Relaxed structures: Ti2Co3Al

Films of Ti2Co3Al with (100) faces were cut to different thicknesses. Each has the bulk's composition, and bare surfaces. Indices refer to the conventional cell of the ordered crystal (Cmmm). On the cubic axes of the simpler crystal in which Al and Ti aren't told apart, (100) is of the type {110}. The in-plane lattice was held at the bulk's, and all atoms relaxed.

The (100) surface of Ti2Co3Al (Cmmm), 4.1 Å film, spin-polarized, relaxed in r2SCAN (doubtful):
12
Lattice="2.9515 0 0 0 12.437 0 0 0 15.0502" pbc="T T F"
Co 1.476 0 6.511
Ti 0 2.049 6.458
Ti 0 10.388 6.458
Al 0 6.218 6.583
Co 1.476 4.143 6.673
Co 1.476 8.294 6.673
Co 1.476 2.075 8.378
Co 1.476 10.362 8.378
Al 0 0 8.467
Co 1.476 6.218 8.539
Ti 0 4.17 8.592
Ti 0 8.267 8.592

The (100) surface of Ti2Co3Al (Cmmm), 4.1 Å film, spin-polarized, relaxed in PBEsol:
12
Lattice="2.9182 0 0 0 12.3213 0 0 0 15.0502" pbc="T T F"
Ti 0 1.992 6.508
Al 0 6.161 6.475
Ti 0 10.329 6.508
Co 1.459 0 6.586
Co 1.459 4.113 6.715
Co 1.459 8.209 6.715
Co 1.459 2.048 8.335
Co 1.459 10.273 8.335
Ti 0 4.168 8.542
Co 1.459 6.161 8.464
Ti 0 8.153 8.542
Al 0 0 8.576

The (100) surface of Ti2Co3Al (Cmmm), 6.2 Å film, spin-polarized, relaxed in r2SCAN (doubtful):
18
Lattice="2.9515 0 0 0 12.437 0 0 0 17.1004" pbc="T T F"
Ti 0 1.988 6.424
Ti 0 10.449 6.424
Al 0 6.218 6.529
Co 1.476 4.077 6.578
Co 1.476 8.36 6.578
Co 1.476 0 6.661
Al 0 0 8.55
Co 1.476 2.088 8.55
Ti 0 4.158 8.55
Co 1.476 6.218 8.55
Ti 0 8.279 8.55
Co 1.476 10.349 8.55
Co 1.476 0 10.44
Co 1.476 4.077 10.522
Co 1.476 8.36 10.522
Al 0 6.218 10.571
Ti 0 1.988 10.676
Ti 0 10.449 10.676

The (100) surface of Ti2Co3Al (Cmmm), 6.2 Å film, spin-polarized, relaxed in PBEsol:
18
Lattice="2.9182 0 0 0 12.3213 0 0 0 17.1004" pbc="T T F"
Ti 0 1.977 6.456
Al 0 6.161 6.489
Ti 0 10.344 6.456
Co 1.459 0 6.681
Co 1.459 3.99 6.662
Co 1.459 8.331 6.662
Al 0 0 8.55
Co 1.459 2.059 8.55
Ti 0 4.139 8.55
Co 1.459 6.161 8.55
Ti 0 8.182 8.55
Co 1.459 10.262 8.55
Co 1.459 0 10.419
Co 1.459 3.99 10.438
Co 1.459 8.331 10.438
Ti 0 1.977 10.645
Al 0 6.161 10.611
Ti 0 10.344 10.645

The (100) surface of Ti2Co3Al (Cmmm), 8.2 Å film, spin-polarized, relaxed in r2SCAN (doubtful):
24
Lattice="2.9515 0 0 0 12.437 0 0 0 19.1506" pbc="T T F"
Ti 0 1.97 6.41
Ti 0 10.467 6.41
Al 0 6.218 6.516
Co 1.476 4.092 6.573
Co 1.476 8.345 6.573
Co 1.476 0 6.673
Co 1.476 2.097 8.516
Ti 0 4.161 8.501
Ti 0 8.276 8.501
Co 1.476 10.34 8.516
Al 0 0 8.594
Co 1.476 6.218 8.579
Co 1.476 0 10.572
Ti 0 2.058 10.65
Co 1.476 4.121 10.634
Al 0 6.218 10.556
Co 1.476 8.316 10.634
Ti 0 10.379 10.65
Co 1.476 6.218 12.477
Al 0 0 12.634
Co 1.476 2.126 12.577
Co 1.476 10.311 12.577
Ti 0 4.249 12.741
Ti 0 8.188 12.741

The (100) surface of Ti2Co3Al (Cmmm), 8.2 Å film, spin-polarized, relaxed in PBEsol:
24
Lattice="2.9182 0 0 0 12.3213 0 0 0 19.1506" pbc="T T F"
Ti 0 1.947 6.437
Ti 0 10.374 6.437
Al 0 6.161 6.472
Co 1.459 0 6.712
Co 1.459 4.017 6.678
Co 1.459 8.304 6.678
Co 1.459 2.071 8.523
Ti 0 4.134 8.509
Ti 0 8.188 8.509
Co 1.459 10.25 8.523
Al 0 0 8.604
Co 1.459 6.161 8.599
Al 0 6.161 10.547
Co 1.459 0 10.552
Ti 0 2.027 10.641
Co 1.459 4.089 10.627
Co 1.459 8.232 10.627
Ti 0 10.294 10.641
Co 1.459 6.161 12.438
Co 1.459 2.143 12.472
Co 1.459 10.178 12.472
Al 0 0 12.679
Ti 0 4.213 12.714
Ti 0 8.108 12.714
